Ca2HfGeO6 (P21/c)

Ca2HfGeO6 was derived from CaGeO3 (Pnma) by replacing 50% of the Ge by Hf in an ordered pattern.

How was it computed?
r2SCAN: meta-GGA DFT (our DFT code), gave the structure
HSE06: hybrid DFT (VASP), at the r2SCAN geometry
PBEsol: plane-wave DFT (our DFT code), relaxed for itself

Computing times, on virtual CPUs of a shared AMD EPYC server
Method | k-points | One run
r2SCAN (our DFT code) | 4×3×4 | 60 s on 1 CPU
PBEsol (our DFT code) | 4×3×4 | 38 s on 1 CPU
r2SCAN+D3(BJ)-ATM (our DFT code) | 4×3×4 | 50 s on 1 CPU
MN15-L (VASP) | 4×3×4 | not given
HISS+SOC (our DFT code) | 2×2×2 | 4.1 min on 2 CPUs
HSE06 (VASP) | 2×2×2 | not given
One run is the wall time to compute the 20-atom cell from scratch, at fixed geometry with those k-points, plus any analysis of its bands, orbitals and charges, which differs between methods.

Where are the atoms?
The crystal is monoclinic (P21/c). Its primitive cell in POSCAR format:
Ca2HfGeO6
1.0
5.5106 0 0
0 7.7143 0.0186
0 0.0131 5.4182
O Ca Hf Ge
12 4 2 2
Direct
0.4781 0.2388 0.5814
0.5219 0.7612 0.4186
0.0219 0.7388 0.0814
0.9781 0.2612 0.9186
0.1994 0.5424 0.7197
0.8006 0.4576 0.2803
0.2806 0.4568 0.1966
0.7194 0.5432 0.8034
0.6994 0.9576 0.7803
0.3006 0.0424 0.2197
0.7806 0.0432 0.3034
0.2194 0.9568 0.6966
0.0422 0.249 0.49
0.9578 0.751 0.51
0.4578 0.749 0.99
0.5422 0.251 0.01
0 0 0
0.5 0.5 0.5
0.5 0 0.5
0 0.5 0

What is known of its stability?
At 0 K, r2SCAN finds no imaginary vibration at the zone centre. Its r2SCAN energy of mixing from CaGeO3 and CaHfO3 in the Pnma structure is −13 meV/atom.

What does the calculation predict?
Property | Method and value
Band gap (eV) | r2SCAN gives 5.13, HSE06 gives 6.28, PBEsol gives 4.36
Formation energy (eV/atom) | r2SCAN gives −3.076, PBEsol gives −2.908
Volume per atom (Å³) | r2SCAN gives 11.52, PBEsol gives 11.46
Mean static permittivity | r2SCAN gives 20.7, PBEsol gives 22.0

In r2SCAN the gap is indirect; the valence edge is mainly O p; the conduction edge is mainly Hf d and Ge s.